Relaxed structures: GaAlP2

Biaxial strain was applied to GaAlP2 in the (0001) plane. Positive strain is tensile. Indices refer to the conventional cell of the ordered crystal (R3m). On the cubic axes of the simpler crystal in which Al and Ga aren't told apart, (0001) is of the type {111}. The atoms and the rest of the lattice relaxed, so that the only stress is the imposed one.

GaAlP2 (R3m), +1.5% biaxial strain in the (0001) plane, relaxed in PBEsol (VASP):
{"group": "R3m", "cell": {"a": 3.915, "c": 18.755}, "sites": [["Al", "3a", 0, 0, 0.0007], ["Ga", "3a", 0, 0, 0.5004], ["P", "3a", 0, 0, 0.3744], ["P", "3a", 0, 0, 0.8744]]}

GaAlP2 (R3m), +3% biaxial strain in the (0001) plane, relaxed in PBEsol (VASP):
{"group": "R3m", "cell": {"a": 3.973, "c": 18.622}, "sites": [["Al", "3a", 0, 0, 0.9988], ["Ga", "3a", 0, 0, 0.4991], ["P", "3a", 0, 0, 0.1259], ["P", "3a", 0, 0, 0.6262]]}

GaAlP2 (R3m), +4.5% biaxial strain in the (0001) plane, relaxed in PBEsol (VASP):
{"group": "R3m", "cell": {"a": 4.031, "c": 18.499}, "sites": [["Al", "3a", 0, 0, 0.9983], ["Ga", "3a", 0, 0, 0.4987], ["P", "3a", 0, 0, 0.1262], ["P", "3a", 0, 0, 0.6268]]}

GaAlP2 (R3m), +4.5% biaxial strain in the (0001) plane, other dimensions held, relaxed in PBEsol (VASP):
{"group": "R3m", "cell": {"a": 4.031, "c": 18.896}, "sites": [["Al", "3a", 0, 0, 0.9989], ["Ga", "3a", 0, 0, 0.4993], ["P", "3a", 0, 0, 0.1257], ["P", "3a", 0, 0, 0.6261]]}
